Sr4MnRe3Si4 (I-42m)

This crystal was modelled from SrMnGe (P4/nmm) by replacing Ge by Si, then replacing 75% of the Mn by Re in an ordered pattern.

We optimised the atoms and lattice with plane-wave r2SCAN, keeping the symmetry. For comparison we relaxed it with the hybrid HSE06 and PBEsol.

Computing times, on virtual CPUs of a shared AMD EPYC server
Method | k-points | One run
r2SCAN | 6×6×6 | 3.3 min on 2 CPUs
PBEsol | 6×6×6 | 2.5 min on 1 CPU
r2SCAN+rVV10 | 6×6×6 | 2.2 min on 2 CPUs
HSE06 | 6×6×6 | 2.3 min on 16 CPUs
HISS | 6×6×6 | 2.2 min on 16 CPUs
PBEsol+DMFT (w2dynamics) | 6×6×6 | not given
One run is the wall time to compute the 12-atom cell from scratch, at fixed geometry with those k-points, plus any analysis of its bands, orbitals and charges, which differs between methods. DMFT's k-points and times are for primitive cells, which can have fewer atoms, and one run covers its bands and all the iterations of its loop.

r2SCAN: This metal's shear constants change too much with the k-mesh or smearing to give. r2SCAN tends to overstate a metal's moments. The formation energy's elemental references include antiferromagnetic fcc Mn. HSE06 tends to make a metal's bands too wide and its moments too large, so a GGA is often nearer to measurement. Bulk Sr4MnRe3Si4 was computed with parallel spins. At its relaxed geometry under PBEsol, the lower of two antiparallel starts ends about 50 meV per magnetic atom lower, so the moment, gap and stability given are not the ground state's. That test may not hold for r2SCAN, which finds much larger moments.

Method | Formation energy (eV/atom) | Spin moment per atom (μB) | Volume per atom (Å³) | Bulk modulus (GPa)
r2SCAN | −0.312 | 0.44 | 24.78 | 31
HSE06 | −0.257 | 0.46 | 24.44 | n/a
PBEsol | −0.239 | 0.31 | 23.12 | 33

It has no band gap in r2SCAN. It has none in HSE06 or HISS either. Dynamical mean-field theory (PBEsol+DMFT in w2dynamics; U = 6 eV and J = 0.76 eV on Mn d) describes the paramagnet at 600 K. Such results depend on U and J. The paramagnet is a metal whose carriers scatter off the localised d electrons of Mn, so no mass enhancement is given. It has unscreened d moments of up to 3.3 μB.

At 0 K, PBEsol finds no imaginary vibration at the zone centre. Its r2SCAN energy of mixing from SrMnSi and SrReSi in the P4/nmm structure is −53 meV/atom.

data_Sr4MnRe3Si4
_symmetry_space_group_name_H-M 'I-42m'
_symmetry_Int_Tables_number 121
_cell_length_a 5.681
_cell_length_b 5.681
_cell_length_c 18.429
_cell_angle_alpha 90
_cell_angle_beta 90
_cell_angle_gamma 90
loop_
_atom_site_label
_atom_site_fract_x
_atom_site_fract_y
_atom_site_fract_z
Re1 0 0.5 0
Re2 0 0 0
Mn1 0 0 0.5
Si1 0.255 0.255 0.4218
Sr1 0.2507 0.2507 0.1564